Relaxed structures: Zn2SSe

In Zn2SSe, one S atom in 9 (site 1 of 3) was replaced by P, Cl or Te. All runs used one cell of 36 atoms, in which the atoms and the lattice relaxed.

Zn2SSe (Cm), relaxed in r2SCAN:
{"group": "Cm", "cell": {"a": 6.765, "b": 3.905, "c": 19.318, "beta": 96.71}, "sites": [["S", "2a", 0.0694, 0.5, 0.7079], ["S", "2a", 0.1805, 0.5, 0.0414], ["S", "2a", 0.2915, 0.5, 0.3749], ["Se", "2a", 0.1808, 0, 0.5423], ["Se", "2a", 0.4031, 0, 0.2089], ["Se", "2a", 0.4584, 0.5, 0.8754], ["Zn", "2a", 0.0012, 0, 0.0035], ["Zn", "2a", 0.1097, 0.5, 0.8293], ["Zn", "2a", 0.221, 0.5, 0.1628], ["Zn", "2a", 0.2235, 0, 0.6702], ["Zn", "2a", 0.3321, 0.5, 0.4963], ["Zn", "2a", 0.4456, 0, 0.337]]}

P substituting for S (site 1 of 3) in Zn2SSe (Cm), 1 in 9, relaxed in r2SCAN:
36
Lattice="5.8552 -3.3805 -0.0002 5.8559 3.3817 -0.0001 -1.9523 1.1271 19.2092" pbc="T T T"
Zn 0.003 -0.002 0.069
Zn 3.903 0.005 0.069
Zn 7.804 -0.001 0.069
S 3.903 -2.253 0.797
S 1.952 1.128 0.805
S 5.855 1.128 0.805
Zn 3.906 -2.255 3.123
Zn 1.953 1.128 3.131
Zn 5.856 1.126 3.131
Se 1.954 -1.128 4.01
Se 5.855 -1.128 4.015
Se 3.905 2.255 4.015
Zn 1.953 -1.127 6.469
Zn 5.855 -1.127 6.476
Zn 3.904 2.255 6.476
S 3.902 -2.253 7.195
S 1.953 1.125 7.194
S 5.858 1.128 7.194
Zn 3.89 -2.246 9.532
Zn 1.952 1.112 9.53
Zn 5.869 1.135 9.53
Se -0.011 0.006 10.412
Se 3.916 0.007 10.412
Se 7.808 -0.014 10.412
Zn 0.036 -0.021 12.904
Zn 3.866 -0.02 12.904
Zn 7.806 0.044 12.904
P 1.952 -1.127 13.595
S 5.855 -1.127 13.586
S 3.904 2.255 13.586
Zn 1.949 -1.125 15.883
Zn 5.853 -1.125 15.906
Zn 3.902 2.256 15.906
Se 3.904 -2.254 16.828
Se 1.95 1.131 16.829
Se 5.851 1.127 16.829

P substituting for S (site 1 of 3) in Zn2SSe (Cm), 1 in 9, relaxed in PBEsol:
36
Lattice="5.8188 -3.3595 -0.0002 5.8195 3.3607 -0.0001 -1.9402 1.12 19.0956" pbc="T T T"
Zn 0.004 -0.002 0.07
Zn 3.879 0.005 0.07
Zn 7.755 -0.001 0.07
S 3.879 -2.24 0.789
S 1.94 1.12 0.799
S 5.819 1.121 0.798
Zn 3.882 -2.241 3.1
Zn 1.941 1.121 3.11
Zn 5.82 1.119 3.11
Se 1.943 -1.122 3.988
Se 5.819 -1.121 3.992
Se 3.881 2.241 3.993
Zn 1.94 -1.12 6.433
Zn 5.819 -1.12 6.441
Zn 3.88 2.241 6.441
S 5.821 1.122 7.15
S 3.877 -2.239 7.152
S 1.94 1.118 7.15
Zn 3.865 -2.232 9.473
Zn 1.94 1.105 9.471
Zn 5.833 1.129 9.471
Se -0.012 0.007 10.355
Se 3.893 0.008 10.355
Se 7.759 -0.014 10.355
Zn 0.031 -0.018 12.832
Zn 3.846 -0.018 12.832
Zn 7.758 0.038 12.832
P 1.94 -1.12 13.511
S 5.818 -1.12 13.503
S 3.88 2.241 13.503
Zn 1.936 -1.118 15.788
Zn 5.816 -1.118 15.808
Zn 3.877 2.242 15.808
Se 3.878 -2.239 16.729
Se 1.937 1.124 16.73
Se 5.815 1.121 16.73

Cl substituting for S (site 1 of 3) in Zn2SSe (Cm), 1 in 9, relaxed in r2SCAN:
36
Lattice="5.9092 -3.4115 -0.0001 5.9097 3.4123 -0.0001 -1.9702 1.1371 19.2854" pbc="T T T"
Zn 0.004 -0.002 0.125
Zn 3.94 0.006 0.125
Zn 7.875 -0.002 0.125
S 3.939 -2.274 0.801
S 1.97 1.137 0.812
S 5.909 1.138 0.812
Zn 3.94 -2.274 3.147
Zn 1.97 1.137 3.154
Zn 5.91 1.138 3.154
Se 1.971 -1.138 4.017
Se 5.909 -1.138 4.017
Se 3.94 2.276 4.017
Zn 1.97 -1.137 6.483
Zn 5.909 -1.137 6.482
Zn 3.939 2.276 6.482
S 3.94 -2.274 7.202
S 1.97 1.138 7.201
S 5.909 1.138 7.201
Zn 3.953 -2.283 9.525
Zn 5.896 1.129 9.523
Zn 1.97 1.153 9.524
Se 0.011 -0.007 10.421
Se 3.929 -0.007 10.421
Se 7.879 0.013 10.421
Zn 7.879 -0.184 12.846
Zn -0.161 0.093 12.845
Zn 4.103 0.094 12.844
S 5.91 -1.137 13.675
S 3.939 2.275 13.675
Cl 7.878 2.274 13.686
Zn 5.908 -1.136 16.02
Zn 3.938 2.275 16.02
Zn 1.968 -1.137 16.211
Se 3.957 -2.285 16.905
Se 5.889 1.127 16.905
Se 1.969 1.16 16.905

Cl substituting for S (site 1 of 3) in Zn2SSe (Cm), 1 in 9, relaxed in PBEsol:
36
Lattice="5.8708 -3.3899 0 5.871 3.3901 0.0002 -1.9566 1.1304 19.1671" pbc="T T T"
Zn 0.003 -0.002 0.123
Zn 3.914 0.004 0.123
Zn 7.824 -0.002 0.123
S 3.914 -2.26 0.796
S 1.957 1.13 0.805
S 5.871 1.13 0.805
Zn 3.914 -2.26 3.125
Zn 1.958 1.129 3.131
Zn 5.872 1.13 3.131
Se 1.959 -1.131 3.995
Se 5.871 -1.131 3.994
Se 3.915 2.261 3.994
Zn 1.957 -1.13 6.448
Zn 5.87 -1.13 6.446
Zn 3.914 2.261 6.446
S 3.914 -2.26 7.156
S 1.957 1.131 7.155
S 5.871 1.13 7.155
Zn 3.93 -2.268 9.466
Zn 1.958 1.148 9.465
Zn 5.856 1.122 9.466
Se 0.014 -0.007 10.358
Se 3.902 -0.007 10.358
Se 7.829 0.015 10.358
Zn 7.829 -0.18 12.77
Zn -0.15 0.087 12.772
Zn 4.063 0.086 12.773
Cl 1.959 -1.126 13.6
S 5.871 -1.13 13.592
S 3.915 2.26 13.592
Zn 5.87 -1.129 15.92
Zn 3.913 2.261 15.92
Zn 1.956 -1.128 16.094
Se 3.932 -2.27 16.805
Se 5.851 1.12 16.805
Se 1.956 1.154 16.806

Te substituting for S (site 1 of 3) in Zn2SSe (Cm), 1 in 9, relaxed in r2SCAN:
36
Lattice="5.9016 -3.4073 -0.0002 5.9015 3.4071 -0.0001 -1.9677 1.1361 19.3184" pbc="T T T"
Zn 0.017 -0.01 0.121
Zn 3.934 0.019 0.12
Zn 7.852 -0.009 0.12
S 3.935 -2.272 0.808
S 1.967 1.136 0.847
S 5.901 1.135 0.846
Zn 3.937 -2.273 3.143
Zn 1.967 1.138 3.176
Zn 5.9 1.134 3.176
Se 1.973 -1.139 4.024
Se 5.897 -1.139 4.035
Se 3.935 2.277 4.035
Zn 1.968 -1.136 6.481
Zn 5.899 -1.137 6.497
Zn 3.934 2.274 6.497
S 3.928 -2.268 7.208
S 1.966 1.129 7.203
S 5.907 1.139 7.203
Zn 3.924 -2.266 9.539
Zn 1.967 1.125 9.535
Zn 5.911 1.141 9.535
Se -0.021 0.012 10.405
Se 3.955 0.013 10.405
Se 7.868 -0.024 10.404
Zn 7.869 -0.188 12.856
Zn -0.162 0.093 12.856
Zn 4.097 0.094 12.856
Te 1.968 -1.136 13.682
S 5.902 -1.136 13.682
S 3.935 2.271 13.682
Zn 5.901 -1.135 16.038
Zn 3.934 2.272 16.038
Zn 1.966 -1.135 16.262
Se 3.97 -2.292 16.978
Se 5.865 1.115 16.978
Se 1.966 1.178 16.978

Te substituting for S (site 1 of 3) in Zn2SSe (Cm), 1 in 9, relaxed in PBEsol:
36
Lattice="5.8652 -3.3863 -0.0004 5.865 3.3859 -0.0002 -1.956 1.1293 19.2041" pbc="T T T"
Zn 0.017 -0.01 0.123
Zn 3.91 0.019 0.122
Zn 7.803 -0.01 0.122
S 3.911 -2.258 0.798
S 1.955 1.129 0.84
S 5.864 1.128 0.84
Zn 3.913 -2.259 3.119
Zn 1.955 1.131 3.155
Zn 5.863 1.127 3.155
Se 1.961 -1.132 4.001
Se 5.86 -1.132 4.013
Se 3.911 2.264 4.013
Zn 1.956 -1.129 6.444
Zn 5.862 -1.129 6.462
Zn 3.909 2.261 6.462
S 3.903 -2.253 7.164
S 1.954 1.123 7.158
S 5.87 1.133 7.158
Zn 3.9 -2.252 9.481
Zn 1.954 1.118 9.476
Zn 5.874 1.134 9.476
Se -0.02 0.011 10.345
Se 3.929 0.013 10.345
Se 7.819 -0.023 10.345
Zn 7.82 -0.189 12.781
Zn -0.162 0.093 12.781
Zn 4.073 0.094 12.781
Te 1.956 -1.129 13.602
S 5.865 -1.129 13.601
S 3.91 2.257 13.601
Zn 5.864 -1.128 15.938
Zn 3.908 2.258 15.939
Zn 1.954 -1.128 16.167
Se 3.946 -2.278 16.878
Se 5.826 1.108 16.878
Se 1.953 1.172 16.878
